Relaxed structures: In2Ga2S3Se3

One point defect at a time was put into In2Ga2S3Se3: S vacancy; S-on-Se antisite; Cu interstitial. The perfect cell has 40 atoms. Its lattice was held, and the atoms relaxed.

In2Ga2S3Se3 (R3), relaxed in PBEsol:
{"group": "R3", "cell": {"a": 6.526, "c": 17.522}, "sites": [["Ga", "3a", 0, 0, 0.3601], ["Ga", "3a", 0, 0, 0.8487], ["In", "3a", 0, 0, 0.138], ["In", "3a", 0, 0, 0.6448], ["S", "9b", 0.0473, 0.3566, 0.4179], ["Se", "9b", 0.0499, 0.6926, 0.9182]]}

A neutral S vacancy in In2Ga2S3Se3 (R3), 40-atom cell, relaxed in PBEsol:
39
Lattice="-6.5263 3.768 -5.8405 6.5263 3.768 -5.8405 0 -7.5359 -5.8405" pbc="T T T"
Ga -0.127 -0.09 -14.748
S -1.036 -1.662 -13.191
S 1.944 -0.146 -13.181
S -0.929 1.761 -13.136
Ga 3.248 -1.878 -12.178
Ga -3.311 -1.745 -12.196
Ga 0.096 3.679 -12.044
In -0.076 -0.005 -11.331
Se -5.323 -2.445 -10.478
Se 1.331 -1.985 -10.333
Se 4.114 -0.078 -10.29
Se 0.858 5.494 -10.3
Se 4.298 -3.457 -10.197
Se -2.018 -3.424 -10.172
Se 1.122 2.082 -10.223
Se -1.907 3.599 -10.223
Se -2.461 -0.02 -10.139
Ga 0.134 -3.842 -9.204
Ga -3.465 1.953 -9.134
Ga 3.326 1.94 -9.026
In -3.607 -1.91 -8.555
In 3.197 -1.801 -8.272
In 0.07 3.737 -8.286
S 1.599 -3.633 -7.382
S -4.393 0.176 -7.38
S 5.268 1.666 -7.371
S -4.079 3.5 -7.418
S -1.126 -5.39 -7.302
S 2.193 0.33 -7.294
S 2.459 3.619 -7.321
S -1.182 1.781 -7.188
Ga 0.202 0.434 -5.966
In 3.485 1.905 -5.516
In -3.231 1.962 -5.467
In 0.04 -4.024 -5.312
Se 0.911 -1.648 -4.506
Se -1.915 -0.063 -4.415
Se 1.185 1.681 -4.139
In -0.039 -0.04 -2.295

A neutral S-on-Se antisite in In2Ga2S3Se3 (R3), 40-atom cell, relaxed in PBEsol:
40
Lattice="-6.5263 3.768 -5.8405 6.5263 3.768 -5.8405 0 -7.5359 -5.8405" pbc="T T T"
Ga -0.006 -0.011 -14.845
S -1.062 -1.617 -13.144
S 1.944 -0.123 -13.148
S -0.843 1.761 -13.144
Ga -3.244 -1.882 -12.168
Ga 3.26 -1.877 -12.14
Ga 0.007 3.789 -12.124
In 0.037 0.075 -11.257
Se -2.161 -3.482 -10.25
Se 4.36 -3.489 -10.245
Se -5.199 -2.038 -10.249
Se 1.328 -2.013 -10.249
Se -2.406 -0.128 -10.244
Se 4.086 -0.12 -10.247
S 1.052 2.18 -10.234
Se -1.93 3.618 -10.25
Se 0.862 5.51 -10.234
Ga 3.108 1.902 -9.125
Ga 0.008 -3.779 -9.04
Ga -3.265 1.882 -9.026
In -3.258 -1.884 -8.264
In 3.273 -1.882 -8.261
In 0.005 3.758 -8.284
S -1.092 -5.389 -7.323
S 1.953 -3.903 -7.322
S -0.848 -2.02 -7.324
S -4.349 0.252 -7.3
S 2.162 0.274 -7.346
S -1.308 1.745 -7.33
S 5.215 1.714 -7.336
S -4.115 3.628 -7.32
S 2.403 3.626 -7.338
Ga 0.002 -0.004 -6.313
In 0 -3.772 -5.456
In -3.244 1.88 -5.455
In 3.279 1.88 -5.494
Se 1.098 -1.604 -4.405
Se -1.951 -0.163 -4.396
Se 0.854 1.732 -4.399
In -0.014 -0.028 -2.401

A neutral S-on-Se antisite in In2Ga2S3Se3 (R3), 40-atom cell, relaxed in r2SCAN:
40
Lattice="-6.5576 3.786 -5.8883 6.5576 3.786 -5.8883 0 -7.572 -5.8883" pbc="T T T"
Ga 0 -0.02 -15.023
S -1.076 -1.633 -13.242
S 1.969 -0.124 -13.242
S -0.855 1.792 -13.234
Ga -3.257 -1.892 -12.276
Ga 3.274 -1.888 -12.24
Ga 0.007 3.819 -12.243
In 0.029 0.071 -11.385
Se -2.182 -3.524 -10.313
Se 4.374 -3.532 -10.302
Se -5.245 -2.034 -10.308
Se 1.318 -2.004 -10.31
Se -2.397 -0.122 -10.303
Se 4.128 -0.115 -10.31
S 1.047 2.158 -10.295
Se -1.951 3.66 -10.308
Se 0.892 5.531 -10.295
Ga 3.114 1.907 -9.273
Ga 0.007 -3.791 -9.174
Ga -3.274 1.904 -9.165
In 0.006 3.774 -8.354
In -3.278 -1.891 -8.343
In 3.291 -1.892 -8.337
S -1.11 -5.43 -7.367
S 1.978 -3.925 -7.369
S -0.861 -2.015 -7.371
S 2.173 0.264 -7.393
S 5.271 1.736 -7.362
S -1.295 1.75 -7.373
S -4.137 3.659 -7.369
S 2.406 3.656 -7.381
S -4.379 0.238 -7.345
Ga 0.013 -0.006 -6.378
In 3.291 1.893 -5.565
In -0.002 -3.793 -5.535
In -3.26 1.886 -5.531
Se 1.094 -1.638 -4.423
Se -1.984 -0.152 -4.408
Se 0.874 1.745 -4.415
In -0.013 -0.024 -2.434

A neutral Cu interstitial in In2Ga2S3Se3 (R3), 40-atom cell, relaxed in PBEsol:
41
Lattice="-6.5263 3.768 -5.8405 6.5263 3.768 -5.8405 0 -7.5359 -5.8405" pbc="T T T"
Ga -0.016 0.126 -14.931
Cu 0.048 3.818 -13.666
S -0.816 1.793 -13.326
S -1.092 -1.558 -13.212
S 2.008 -0.035 -13.216
Ga -3.26 -1.867 -12.191
Ga 3.304 -1.78 -12.191
In 0.061 0.029 -11.426
Ga 0.046 3.817 -11.323
Se 4.419 -3.472 -10.383
Se -2.352 -0.056 -10.383
Se -2.123 -3.437 -10.325
Se -5.154 -1.953 -10.316
Se 1.376 -1.98 -10.325
Se 4.177 -0.097 -10.316
Se 1.07 2.028 -10.008
Se -2.014 3.826 -10.008
Se 1.084 5.598 -10.009
Ga 0.047 -3.719 -9.116
Ga -3.251 1.84 -9.091
Ga 3.408 1.95 -9.091
In 3.299 -1.887 -8.364
In -3.164 -1.818 -8.364
In 0.047 3.817 -8.013
S -4.294 0.313 -7.485
S 5.252 1.809 -7.485
S -1.071 -5.311 -7.429
S 1.986 -3.891 -7.429
S -0.772 -1.953 -7.429
S 2.258 0.277 -7.376
S -1.255 1.75 -7.371
S -4.124 3.673 -7.376
S 2.488 3.724 -7.371
Ga 0.098 0.028 -6.35
In 0.047 -3.719 -5.587
In 3.285 1.932 -5.585
In -3.205 1.956 -5.585
Se 1.119 -1.571 -4.476
Se -1.925 -0.092 -4.542
Se 0.888 1.797 -4.484
In 0.007 0.085 -2.524

A neutral Cu interstitial in In2Ga2S3Se3 (R3), 40-atom cell, relaxed in r2SCAN:
41
Lattice="-6.5576 3.786 -5.8883 6.5576 3.786 -5.8883 0 -7.572 -5.8883" pbc="T T T"
Ga -0.032 0.154 -15.103
Cu 0.046 3.836 -13.677
S -0.826 1.78 -13.452
S -1.107 -1.585 -13.303
S 2.044 -0.033 -13.305
Ga -3.274 -1.875 -12.295
Ga 3.321 -1.791 -12.297
In 0.072 0.041 -11.552
Ga 0.048 3.835 -11.346
Se 4.422 -3.517 -10.46
Se -2.331 -0.056 -10.458
Se -2.139 -3.481 -10.391
Se 1.362 -1.972 -10.391
Se -5.187 -1.945 -10.395
Se 4.217 -0.1 -10.395
Se 1.097 2.03 -10.091
Se -2.041 3.831 -10.091
Se 1.085 5.647 -10.091
Ga 0.047 -3.737 -9.225
Ga -3.28 1.823 -9.209
Ga 3.457 1.958 -9.218
In 3.307 -1.898 -8.444
In -3.176 -1.833 -8.444
In 0.047 3.836 -8.057
S -4.294 0.32 -7.561
S 5.261 1.833 -7.566
S -1.081 -5.352 -7.479
S 2.011 -3.908 -7.479
S -0.787 -1.952 -7.478
S 2.256 0.254 -7.418
S -1.24 1.761 -7.417
S -4.158 3.711 -7.418
S 2.487 3.76 -7.416
Ga 0.096 0.027 -6.408
In 0.048 -3.736 -5.666
In 3.307 1.925 -5.666
In -3.237 1.969 -5.663
Se -1.949 -0.063 -4.572
Se 1.115 -1.594 -4.507
Se 0.919 1.815 -4.505
In 0.011 0.092 -2.557
